Relaxed structures: Cd5S4Te

A uniaxial stress strained Cd5S4Te along [0001]. Positive strain is tensile. Indices refer to the conventional cell of the ordered crystal (R3m). The atoms and the rest of the lattice relaxed, so that the only stress is the imposed one.

Cd5S4Te (R3m), -1.5% uniaxial strain along [0001], relaxed in PBEsol (VASP):
{"group": "R3m", "cell": {"a": 4.23, "c": 51.025}, "sites": [["Cd", "3a", 0, 0, 0.0059], ["Cd", "3a", 0, 0, 0.1975], ["Cd", "3a", 0, 0, 0.4032], ["Cd", "3a", 0, 0, 0.5941], ["Cd", "3a", 0, 0, 0.8003], ["S", "3a", 0, 0, 0.148], ["S", "3a", 0, 0, 0.3537], ["S", "3a", 0, 0, 0.5451], ["S", "3a", 0, 0, 0.7509], ["Te", "3a", 0, 0, 0.9512]]}

Cd5S4Te (R3m), -0.75% uniaxial strain along [0001], relaxed in PBEsol (VASP):
{"group": "R3m", "cell": {"a": 4.22, "c": 51.413}, "sites": [["Cd", "3a", 0, 0, 0.0057], ["Cd", "3a", 0, 0, 0.1973], ["Cd", "3a", 0, 0, 0.4031], ["Cd", "3a", 0, 0, 0.594], ["Cd", "3a", 0, 0, 0.8002], ["S", "3a", 0, 0, 0.1482], ["S", "3a", 0, 0, 0.3538], ["S", "3a", 0, 0, 0.5453], ["S", "3a", 0, 0, 0.751], ["Te", "3a", 0, 0, 0.9513]]}

Cd5S4Te (R3m), +0.75% uniaxial strain along [0001], relaxed in PBEsol (VASP):
{"group": "R3m", "cell": {"a": 4.201, "c": 52.19}, "sites": [["Cd", "3a", 0, 0, 0.2001], ["Cd", "3a", 0, 0, 0.4062], ["Cd", "3a", 0, 0, 0.5973], ["Cd", "3a", 0, 0, 0.8029], ["Cd", "3a", 0, 0, 0.9946], ["S", "3a", 0, 0, 0.2487], ["S", "3a", 0, 0, 0.4543], ["S", "3a", 0, 0, 0.6459], ["S", "3a", 0, 0, 0.8515], ["Te", "3a", 0, 0, 0.0485]]}

Cd5S4Te (R3m), +1.5% uniaxial strain along [0001], relaxed in PBEsol (VASP):
{"group": "R3m", "cell": {"a": 4.191, "c": 52.579}, "sites": [["Cd", "3a", 0, 0, 0.0052], ["Cd", "3a", 0, 0, 0.197], ["Cd", "3a", 0, 0, 0.4026], ["Cd", "3a", 0, 0, 0.5937], ["Cd", "3a", 0, 0, 0.7998], ["S", "3a", 0, 0, 0.1487], ["S", "3a", 0, 0, 0.3542], ["S", "3a", 0, 0, 0.5459], ["S", "3a", 0, 0, 0.7514], ["Te", "3a", 0, 0, 0.9516]]}

Cd5S4Te (R3m), +1.5% uniaxial strain along [0001], other dimensions held, relaxed in PBEsol (VASP):
{"group": "R3m", "cell": {"a": 4.21, "c": 52.579}, "sites": [["Cd", "3a", 0, 0, 0.2002], ["Cd", "3a", 0, 0, 0.4062], ["Cd", "3a", 0, 0, 0.5974], ["Cd", "3a", 0, 0, 0.803], ["Cd", "3a", 0, 0, 0.9947], ["S", "3a", 0, 0, 0.2486], ["S", "3a", 0, 0, 0.4541], ["S", "3a", 0, 0, 0.6459], ["S", "3a", 0, 0, 0.8514], ["Te", "3a", 0, 0, 0.0485]]}
